Magnetic moments of Ba3V2MoO9 (P1)

The starting structure is that of Ba3Fe2WO9 (P63mc), with Fe replaced by V, and W replaced by Mo.

VASP relaxed the atoms and the lattice in PBE+U, with PBE PAW potentials (O, V_pv, Mo_pv, Ba_sv_GW), a 520 eV cutoff, Gaussian smearing of 0.05 eV, U = 3.25 eV on V d, U = 4.38 eV on Mo d and 5×5×2 k-points along the computed cell's own vectors. r2SCAN was run once at that geometry, with no U, from the same starting spins. The spins are collinear and spin–orbit coupling is left out, so no moment has an orbital part. An atom's moment is the part within a sphere round it, so the atoms' moments needn't add up to the cell's. In a test, such moments on V to Ni lay typically 0.2 to 0.4 μB from measured ordered moments. In a test, a search of spin orders like the one below ended with antiparallel spins for three in four known antiferromagnets, and with parallel ones for seven in eight ferromagnets.

Computing times, on virtual CPUs of a shared Intel Xeon server
Method | k-points | Work | Runs | Total CPU time
PBE+U (VASP) | 5×5×2 | 1 cell of 30 atoms, relaxed | 27 | 49 h
r2SCAN (VASP) | 5×5×2 | 1 cell of 30 atoms, fixed geometry | 1 | 3.4 h
A total includes any relaxation, mostly from another method's geometry, and further runs for band edges, spin states, other properties or references, whose cells and meshes can differ.

The relaxed crystal lies within 0.1 Å of the higher symmetry Cm. In a test of crystals so near a higher symmetry, about one in twenty had stopped over 1 meV per atom short of its minimum. The PBE+U formation energy is against the pure elements, each relaxed by the same method but with no U on V or Mo. It includes the fitted corrections of Wang et al. (2021) that the Materials Project uses: −0.687 eV for each O, −1.700 eV for each V and −3.202 eV for each Mo. In a test on known compounds, such values lay typically 0.05 eV per atom from measured enthalpies, and over 0.18 in one case of ten. It doesn't show whether the crystal is stable against other compounds.

The crystal is triclinic (P1). Its 30-atom cell in JSON:
{"lattice_angstrom": [[5.7904, 0.0016, 0.0168], [-2.8938, 5.0258, -0.0031], [0.0415, 0.0152, 14.2445]], "species": ["O", "O", "O", "O", "O", "O", "O", "O", "O", "O", "O", "O", "O", "O", "O", "O", "O", "O", "V", "V", "V", "V", "Mo", "Mo", "Ba", "Ba", "Ba", "Ba", "Ba", "Ba"], "fractional": [[0.4832, 0.9718, 0.2479], [0.0294, 0.5195, 0.2477], [0.4831, 0.518, 0.2543], [0.5145, 0.0248, 0.7507], [0.5193, 0.4751, 0.7469], [0.966, 0.4757, 0.7532], [0.1613, 0.3299, 0.4194], [0.667, 0.8358, 0.4199], [0.1706, 0.8261, 0.4159], [0.8296, 0.6636, 0.5809], [0.8266, 0.1723, 0.5862], [0.3307, 0.1648, 0.5803], [0.8331, 0.6642, 0.9186], [0.3495, 0.1758, 0.9171], [0.8476, 0.1598, 0.9173], [0.1602, 0.332, 0.0785], [0.1608, 0.8495, 0.0727], [0.67, 0.842, 0.0784], [0.9975, 0.9971, 0.5015], [0.997, 0.9982, 0.0049], [0.6616, 0.3251, 0.6487], [0.3321, 0.6697, 0.1501], [0.3318, 0.6678, 0.3436], [0.6695, 0.3277, 0.844], [0.9973, 0.0061, 0.2489], [0.9988, 0.9909, 0.7476], [0.664, 0.3343, 0.4082], [0.3325, 0.6618, 0.5962], [0.3358, 0.6641, 0.9101], [0.6671, 0.3373, 0.0993]]}

Spin moments in μB, in the same order of atoms:
PBE+U: 0.00 0.00 −0.02 0.00 −0.01 −0.02 0.01 0.01 −0.03 0.00 −0.05 0.00 0.03 −0.03 0.00 −0.01 −0.05 −0.02 1.83 1.17 1.08 1.78 0.99 0.94 0.00 0.00 0.00 0.00 0.00 0.00
r2SCAN: 0.01 0.00 0.00 0.00 −0.01 −0.01 0.01 0.01 −0.02 0.00 −0.05 0.00 0.03 −0.01 0.00 −0.01 −0.04 −0.03 1.76 1.31 1.15 1.64 0.87 0.77 0.00 0.00 0.00 0.00 0.00 0.00

Property | Method and value
Net spin moment of the 30-atom cell | PBE+U gives 8.00 μB, r2SCAN gives 8.01 μB
Formation energy | PBE+U gives −2.808 eV/atom
Volume | PBE+U gives 13.82 Å³ per atom

In PBE+U the state given has parallel spins, and a gap at the computed k-points. Its spins started with sizes of 3 μB on V and 1 μB on Mo. The crystal was first relaxed from a start with parallel spins, and two other patterns of signs were then tried at that geometry. The first state was taken further. The nearest other had antiparallel spins that cancel, and lay 134 meV per atom of Mo or V above it. An order that wasn't tried may lie lower. While the symmetry was kept, the lowest of these states had partly filled d levels and no gap. So it was relaxed again with no symmetry, which lets the d orbitals fill otherwise. That lowered it by 27 meV per atom, and gave the structure and values here. The orders weren't compared again. Any distortions of under 0.02 Å were then averaged out. The crystal started in the space group P63mc and ended in P1. That change may belong to this one state at 0 K, and need not be seen in a sample.